Relaxed structures: GaAl3As2PSb

In GaAl3As2PSb, a fraction x of the Al atoms was replaced by In. Every composition used one cell of 8 atoms with 3 of these sites, and the atoms and the lattice relaxed.

GaAl3As2PSb (Pm), relaxed in r2SCAN (our DFT code):
{"group": "Pm", "cell": {"a": 7.043, "b": 4.067, "c": 7.05, "beta": 109.45}, "sites": [["Al", "1a", 0.0001, 0, 0.4816], ["Al", "1a", 0.5133, 0, 0.0045], ["Al", "1b", 0.9924, 0.5, 0.0185], ["As", "1a", 0.626, 0, 0.3743], ["As", "1b", 0.624, 0.5, 0.8745], ["Ga", "1b", 0.4949, 0.5, 0.4963], ["P", "1b", 0.1255, 0.5, 0.3765], ["Sb", "1a", 0.1238, 0, 0.8738]]}

GaAl3As2PSb (Pm), relaxed in WC (GPAW):
{"group": "Pm", "cell": {"a": 7.038, "b": 4.066, "c": 7.044, "beta": 109.41}, "sites": [["Al", "1a", 0.0005, 0, 0.4814], ["Al", "1a", 0.5127, 0, 0.0043], ["Al", "1b", 0.9927, 0.5, 0.0189], ["As", "1a", 0.6264, 0, 0.3741], ["As", "1b", 0.624, 0.5, 0.8746], ["Ga", "1b", 0.4951, 0.5, 0.4963], ["P", "1b", 0.1251, 0.5, 0.3768], ["Sb", "1a", 0.1234, 0, 0.8735]]}

GaAl3As2PSb (Pm), relaxed in BEEF-vdW (VASP):
{"group": "Pm", "cell": {"a": 7.13, "b": 4.115, "c": 7.137, "beta": 109.46}, "sites": [["Al", "1a", 0.0011, 0, 0.4815], ["Al", "1a", 0.5131, 0, 0.0044], ["Al", "1b", 0.9929, 0.5, 0.0196], ["As", "1a", 0.6272, 0, 0.3732], ["As", "1b", 0.6247, 0.5, 0.876], ["Ga", "1b", 0.4939, 0.5, 0.4956], ["P", "1b", 0.1234, 0.5, 0.3757], ["Sb", "1a", 0.1237, 0, 0.874]]}

GaAl3As2PSb (Pm), relaxed in M06-SX (VASP):
{"group": "Pm", "cell": {"a": 7.005, "b": 4.045, "c": 7.013, "beta": 109.42}, "sites": [["Al", "1a", 0.5142, 0, 0.0046], ["Al", "1a", 0.9994, 0, 0.4809], ["Al", "1b", 0.992, 0.5, 0.0196], ["As", "1a", 0.6261, 0, 0.3738], ["As", "1b", 0.624, 0.5, 0.8742], ["Ga", "1b", 0.495, 0.5, 0.4957], ["P", "1b", 0.1255, 0.5, 0.3773], ["Sb", "1a", 0.1238, 0, 0.8738]]}

GaAl2InAs2PSb (Pm), relaxed in PBEsol (our DFT code):
{"group": "Pm", "cell": {"a": 7.14, "b": 4.14, "c": 7.164, "beta": 109.7}, "sites": [["Al", "1a", 0.996, 0, 0.4856], ["Al", "1b", 0.9833, 0.5, 0.0089], ["As", "1a", 0.6296, 0, 0.3886], ["As", "1b", 0.1257, 0.5, 0.3765], ["Ga", "1b", 0.5054, 0.5, 0.5061], ["In", "1a", 0.5167, 0, 0.9998], ["P", "1b", 0.6326, 0.5, 0.8636], ["Sb", "1a", 0.1107, 0, 0.8708]]}

GaAl2InAs2PSb (Pm), relaxed in WC (GPAW):
{"group": "Pm", "cell": {"a": 7.144, "b": 4.143, "c": 7.17, "beta": 109.68}, "sites": [["Al", "1a", 0.9963, 0, 0.4862], ["Al", "1b", 0.9834, 0.5, 0.0086], ["As", "1a", 0.6301, 0, 0.3878], ["As", "1b", 0.125, 0.5, 0.3761], ["Ga", "1b", 0.5049, 0.5, 0.5055], ["In", "1a", 0.5164, 0, 0.9997], ["P", "1b", 0.6329, 0.5, 0.865], ["Sb", "1a", 0.1111, 0, 0.871]]}

GaAl2InAs2PSb (Pm), relaxed in BEEF-vdW (VASP):
{"group": "Pm", "cell": {"a": 7.268, "b": 4.209, "c": 7.287, "beta": 109.77}, "sites": [["Al", "1a", 0.9961, 0, 0.486], ["Al", "1b", 0.9823, 0.5, 0.0077], ["As", "1a", 0.6317, 0, 0.3889], ["As", "1b", 0.1229, 0.5, 0.375], ["Ga", "1b", 0.5065, 0.5, 0.5072], ["In", "1a", 0.5161, 0, 0.9992], ["P", "1b", 0.6349, 0.5, 0.8653], ["Sb", "1a", 0.1097, 0, 0.8706]]}

GaAl2InAs2PSb (Pm), relaxed in HSE06 (our DFT code):
{"group": "Pm", "cell": {"a": 7.165, "b": 4.146, "c": 7.19, "beta": 109.73}, "sites": [["Al", "1a", 0.9957, 0, 0.4861], ["Al", "1b", 0.9836, 0.5, 0.0084], ["As", "1a", 0.6298, 0, 0.388], ["As", "1b", 0.125, 0.5, 0.3758], ["Ga", "1b", 0.5057, 0.5, 0.5066], ["In", "1a", 0.516, 0, 0.9996], ["P", "1b", 0.6335, 0.5, 0.8648], ["Sb", "1a", 0.1108, 0, 0.8706]]}

GaAl2InAs2PSb (Pm), relaxed in M06-SX (VASP):
{"group": "Pm", "cell": {"a": 7.13, "b": 4.128, "c": 7.158, "beta": 109.69}, "sites": [["Al", "1a", 0.9954, 0, 0.4854], ["Al", "1b", 0.9835, 0.5, 0.0097], ["As", "1a", 0.6301, 0, 0.3885], ["As", "1b", 0.1248, 0.5, 0.3763], ["Ga", "1b", 0.5055, 0.5, 0.506], ["In", "1a", 0.5168, 0, 0.9999], ["P", "1b", 0.6338, 0.5, 0.8636], ["Sb", "1a", 0.1102, 0, 0.8705]]}

GaAl2InAs2PSb (Pm), relaxed in LDA (CP2K):
{"group": "Pm", "cell": {"a": 7.084, "b": 4.109, "c": 7.11, "beta": 109.69}, "sites": [["Al", "1a", 0.996, 0, 0.4864], ["Al", "1b", 0.9841, 0.5, 0.0081], ["As", "1a", 0.6299, 0, 0.389], ["As", "1b", 0.1246, 0.5, 0.3759], ["Ga", "1b", 0.5046, 0.5, 0.5059], ["In", "1a", 0.5167, 0, 0.0001], ["P", "1b", 0.6333, 0.5, 0.8638], ["Sb", "1a", 0.1107, 0, 0.8707]]}

GaAlIn2As2PSb (Pm), relaxed in PBEsol (our DFT code):
{"group": "Pm", "cell": {"a": 7.267, "b": 4.216, "c": 7.278, "beta": 109.93}, "sites": [["Al", "1b", 0.9938, 0.5, 0.0191], ["As", "1a", 0.6151, 0, 0.3845], ["As", "1b", 0.6336, 0.5, 0.8634], ["Ga", "1b", 0.4941, 0.5, 0.4945], ["In", "1a", 0.0009, 0, 0.4832], ["In", "1a", 0.5134, 0, 0.0028], ["P", "1b", 0.1351, 0.5, 0.3681], ["Sb", "1a", 0.114, 0, 0.8844]]}

GaAlIn2As2PSb (Pm), relaxed in HSE06 (our DFT code):
{"group": "Pm", "cell": {"a": 7.3, "b": 4.218, "c": 7.309, "beta": 109.99}, "sites": [["Al", "1b", 0.9941, 0.5, 0.0185], ["As", "1a", 0.6154, 0, 0.3834], ["As", "1b", 0.6344, 0.5, 0.8654], ["Ga", "1b", 0.495, 0.5, 0.4958], ["In", "1a", 0.0007, 0, 0.4835], ["In", "1a", 0.5112, 0, 0.0022], ["P", "1b", 0.1353, 0.5, 0.3673], ["Sb", "1a", 0.1138, 0, 0.8839]]}

GaAlIn2As2PSb (Pm), relaxed in M06-SX (VASP):
{"group": "Pm", "cell": {"a": 7.264, "b": 4.202, "c": 7.275, "beta": 109.98}, "sites": [["Al", "1b", 0.9936, 0.5, 0.0192], ["As", "1a", 0.6146, 0, 0.3838], ["As", "1b", 0.6349, 0.5, 0.8646], ["Ga", "1b", 0.4955, 0.5, 0.4958], ["In", "1a", 0.0003, 0, 0.4826], ["In", "1a", 0.512, 0, 0.0021], ["P", "1b", 0.1361, 0.5, 0.3675], ["Sb", "1a", 0.113, 0, 0.8843]]}

GaAlIn2As2PSb (Pm), relaxed in LDA (CP2K):
{"group": "Pm", "cell": {"a": 7.216, "b": 4.185, "c": 7.223, "beta": 109.92}, "sites": [["Al", "1b", 0.9941, 0.5, 0.0178], ["As", "1a", 0.6152, 0, 0.3851], ["As", "1b", 0.6341, 0.5, 0.864], ["Ga", "1b", 0.4938, 0.5, 0.495], ["In", "1a", 0.0009, 0, 0.4833], ["In", "1a", 0.5131, 0, 0.0033], ["P", "1b", 0.1348, 0.5, 0.3671], ["Sb", "1a", 0.114, 0, 0.8844]]}

GaIn3As2PSb (Pm), relaxed in r2SCAN (our DFT code):
{"group": "Pm", "cell": {"a": 7.431, "b": 4.287, "c": 7.456, "beta": 109.6}, "sites": [["As", "1a", 0.6164, 0, 0.3838], ["As", "1b", 0.6183, 0.5, 0.8579], ["Ga", "1b", 0.4937, 0.5, 0.4956], ["In", "1a", 0.0004, 0, 0.4831], ["In", "1a", 0.5142, 0, 0.0056], ["In", "1b", 0.9919, 0.5, 0.0182], ["P", "1b", 0.141, 0.5, 0.3817], ["Sb", "1a", 0.1241, 0, 0.8741]]}

GaIn3As2PSb (Pm), relaxed in PBEsol (our DFT code):
{"group": "Pm", "cell": {"a": 7.396, "b": 4.271, "c": 7.424, "beta": 109.56}, "sites": [["As", "1a", 0.6166, 0, 0.3839], ["As", "1b", 0.618, 0.5, 0.8576], ["Ga", "1b", 0.4936, 0.5, 0.495], ["In", "1a", 0.0005, 0, 0.4828], ["In", "1a", 0.5145, 0, 0.0058], ["In", "1b", 0.9918, 0.5, 0.0187], ["P", "1b", 0.141, 0.5, 0.382], ["Sb", "1a", 0.1241, 0, 0.8741]]}

GaIn3As2PSb (Pm), relaxed in BEEF-vdW (VASP):
{"group": "Pm", "cell": {"a": 7.567, "b": 4.369, "c": 7.594, "beta": 109.61}, "sites": [["As", "1a", 0.616, 0, 0.3838], ["As", "1b", 0.6193, 0.5, 0.8592], ["Ga", "1b", 0.4916, 0.5, 0.4957], ["In", "1a", 0.0006, 0, 0.4828], ["In", "1a", 0.5145, 0, 0.0059], ["In", "1b", 0.9936, 0.5, 0.018], ["P", "1b", 0.1395, 0.5, 0.3808], ["Sb", "1a", 0.1248, 0, 0.8738]]}

GaIn3As2PSb (Pm), relaxed in HSE06 (our DFT code):
{"group": "Pm", "cell": {"a": 7.434, "b": 4.286, "c": 7.459, "beta": 109.64}, "sites": [["As", "1a", 0.6169, 0, 0.3834], ["As", "1b", 0.6187, 0.5, 0.8588], ["Ga", "1b", 0.4935, 0.5, 0.4956], ["In", "1a", 0.0005, 0, 0.4833], ["In", "1a", 0.5138, 0, 0.0055], ["In", "1b", 0.9923, 0.5, 0.018], ["P", "1b", 0.14, 0.5, 0.3813], ["Sb", "1a", 0.1242, 0, 0.874]]}

GaIn3As2PSb (Pm), relaxed in LDA (CP2K):
{"group": "Pm", "cell": {"a": 7.345, "b": 4.241, "c": 7.368, "beta": 109.55}, "sites": [["As", "1a", 0.6166, 0, 0.384], ["As", "1b", 0.6181, 0.5, 0.8578], ["Ga", "1b", 0.4936, 0.5, 0.4951], ["In", "1a", 0.0003, 0, 0.483], ["In", "1a", 0.5142, 0, 0.0059], ["In", "1b", 0.9921, 0.5, 0.0182], ["P", "1b", 0.141, 0.5, 0.3819], ["Sb", "1a", 0.1243, 0, 0.8741]]}
